Relaxed structures: NbMoO4

One point defect at a time was put into NbMoO4: Nb vacancy; Mo-on-Nb antisite; Mo vacancy. The perfect cell has 30 atoms. Its lattice was held, and the atoms relaxed.

NbMoO4 (I-4m2), relaxed in r2SCAN+SOC:
{"group": "I-4m2", "cell": {"a": 3.979, "c": 8.544}, "sites": [["Mo", "2c", 0, 0.5, 0.25], ["Nb", "2a", 0, 0, 0], ["O", "4e", 0, 0, 0.2483], ["O", "4f", 0, 0.5, 0.0016]]}

A neutral Nb vacancy in NbMoO4 (I-4m2), 30-atom cell, relaxed in r2SCAN:
{"group": "I-4", "cell": {"a": 8.897, "c": 8.541}, "sites": [["Mo", "2d", 0, 0.5, 0.75], ["Mo", "8g", 0.0783, 0.1919, 0.2206], ["Nb", "8g", 0.0847, 0.6982, 0.5246], ["O", "4e", 0, 0, 0.2201], ["O", "4f", 0, 0.5, 0.5024], ["O", "8g", 0.0955, 0.7129, 0.7524], ["O", "8g", 0.0992, 0.197, 0.4625], ["O", "8g", 0.1027, 0.2184, 0.0107], ["O", "8g", 0.1037, 0.7033, 0.2731]]}

A neutral Nb vacancy in NbMoO4 (I-4m2), 30-atom cell, relaxed in PBEsol:
{"group": "I-4", "cell": {"a": 8.871, "c": 8.454}, "sites": [["Mo", "2d", 0, 0.5, 0.75], ["Mo", "8g", 0.0808, 0.1919, 0.2239], ["Nb", "8g", 0.0878, 0.6973, 0.524], ["O", "4e", 0, 0, 0.2249], ["O", "4f", 0, 0.5, 0.5018], ["O", "8g", 0.0956, 0.7109, 0.7555], ["O", "8g", 0.0993, 0.1983, 0.4655], ["O", "8g", 0.1006, 0.2172, 0.0102], ["O", "8g", 0.1046, 0.7026, 0.2712]]}

A neutral Mo-on-Nb antisite in NbMoO4 (I-4m2), 30-atom cell, relaxed in r2SCAN:
{"group": "I-4", "cell": {"a": 8.897, "c": 8.541}, "sites": [["Mo", "2a", 0, 0, 0], ["Mo", "2c", 0, 0.5, 0.25], ["Mo", "8g", 0.0986, 0.6954, 0.4981], ["Nb", "8g", 0.1028, 0.2019, 0.7558], ["O", "4e", 0, 0, 0.2436], ["O", "4f", 0, 0.5, 0.5009], ["O", "8g", 0.0964, 0.199, 0.0022], ["O", "8g", 0.0968, 0.7011, 0.7462], ["O", "8g", 0.101, 0.6997, 0.25], ["O", "8g", 0.105, 0.1996, 0.5091]]}

A neutral Mo-on-Nb antisite in NbMoO4 (I-4m2), 30-atom cell, relaxed in PBEsol:
{"group": "I-4", "cell": {"a": 8.871, "c": 8.454}, "sites": [["Mo", "2a", 0, 0, 0], ["Mo", "2d", 0, 0.5, 0.75], ["Mo", "8g", 0.0989, 0.1987, 0.2467], ["Nb", "8g", 0.1016, 0.6998, 0.5026], ["O", "4e", 0, 0, 0.2486], ["O", "4f", 0, 0.5, 0.5013], ["O", "8g", 0.0985, 0.2005, 0.496], ["O", "8g", 0.0991, 0.7, 0.752], ["O", "8g", 0.0994, 0.1985, 0.9976], ["O", "8g", 0.1021, 0.6997, 0.2521]]}

A neutral Mo vacancy in NbMoO4 (I-4m2), 30-atom cell, relaxed in r2SCAN:
{"group": "I-4", "cell": {"a": 8.897, "c": 8.541}, "sites": [["Mo", "8g", 0.0785, 0.2002, 0.2275], ["Nb", "2a", 0, 0, 0], ["Nb", "8g", 0.0808, 0.6937, 0.5349], ["O", "4e", 0, 0, 0.2466], ["O", "4f", 0, 0.5, 0.5294], ["O", "8g", 0.0975, 0.2116, 0.0017], ["O", "8g", 0.1024, 0.2024, 0.4714], ["O", "8g", 0.1033, 0.6958, 0.2833], ["O", "8g", 0.1033, 0.7231, 0.7457]]}

A neutral Mo vacancy in NbMoO4 (I-4m2), 30-atom cell, relaxed in PBEsol:
{"group": "I-4", "cell": {"a": 8.871, "c": 8.454}, "sites": [["Mo", "8g", 0.0828, 0.2037, 0.2358], ["Nb", "2a", 0, 0, 0], ["Nb", "8g", 0.0878, 0.6922, 0.5292], ["O", "4e", 0, 0, 0.2487], ["O", "4f", 0, 0.5, 0.5129], ["O", "8g", 0.1, 0.2051, 0.998], ["O", "8g", 0.1021, 0.1996, 0.4796], ["O", "8g", 0.1029, 0.7172, 0.7437], ["O", "8g", 0.1041, 0.6947, 0.2638]]}

A neutral Mo vacancy in NbMoO4 (I-4m2), 30-atom cell, relaxed in r2SCAN+SOC:
{"group": "I-4", "cell": {"a": 8.897, "c": 8.544}, "sites": [["Mo", "8g", 0.0787, 0.2, 0.2272], ["Nb", "2a", 0, 0, 0], ["Nb", "8g", 0.0805, 0.6938, 0.5347], ["O", "4e", 0, 0, 0.2465], ["O", "4f", 0, 0.5, 0.5301], ["O", "8g", 0.0974, 0.2117, 0.0017], ["O", "8g", 0.1024, 0.2024, 0.4713], ["O", "8g", 0.1032, 0.6959, 0.2842], ["O", "8g", 0.1032, 0.7233, 0.7456]]}
